Relaxed structures: AgIn

Films of AgIn with (11-20) faces were cut to different thicknesses. Each has the bulk's composition, and bare surfaces. The in-plane lattice was held at the bulk's, and all atoms relaxed.

The (11-20) surface of AgIn (P-6m2), 4.8 Å film, relaxed in PBEsol (VASP):
6
Lattice="4.5217 0 0 0 5.5257 0 0 0 16.1754" pbc="T T F"
In 0 2.699 6.338
Ag 2.261 1.054 6.722
Ag 2.261 3.69 8.088
In 0 5.382 8.088
Ag 2.261 1.054 9.454
In 0 2.699 9.837

The (11-20) surface of AgIn (P-6m2), 6.4 Å film, relaxed in PBEsol (VASP):
8
Lattice="4.5217 0 0 0 5.5257 0 0 0 17.7631" pbc="T T F"
In 0 2.687 6.567
Ag 2.261 1.094 6.866
In 0 5.388 7.838
Ag 2.261 3.724 8.072
Ag 2.261 0.961 9.692
In 0 2.625 9.925
Ag 2.261 3.856 10.897
In 0 5.45 11.196

The (11-20) surface of AgIn (P-6m2), 7.9 Å film, relaxed in PBEsol (VASP):
10
Lattice="4.5217 0 0 0 5.5257 0 0 0 19.3508" pbc="T T F"
In 0 2.721 6.406
Ag 2.261 1.174 6.913
In 0 5.406 7.888
Ag 2.261 3.727 8.183
Ag 2.261 0.776 9.675
In 0 2.639 9.675
Ag 2.261 3.727 11.168
In 0 5.406 11.463
Ag 2.261 1.174 12.438
In 0 2.721 12.945

The (11-20) surface of AgIn (P-6m2), 9.5 Å film, relaxed in PBEsol (VASP):
12
Lattice="4.5217 0 0 0 5.5257 0 0 0 20.9385" pbc="T T F"
In 0 2.766 6.299
Ag 2.261 1.254 7.018
In 0 5.425 7.857
Ag 2.261 3.792 8.198
In 0 2.598 9.619
Ag 2.261 0.743 9.803
Ag 2.261 3.506 11.135
In 0 5.361 11.32
Ag 2.261 1.029 12.741
In 0 2.662 13.081
Ag 2.261 4.017 13.92
In 0 0.003 14.639
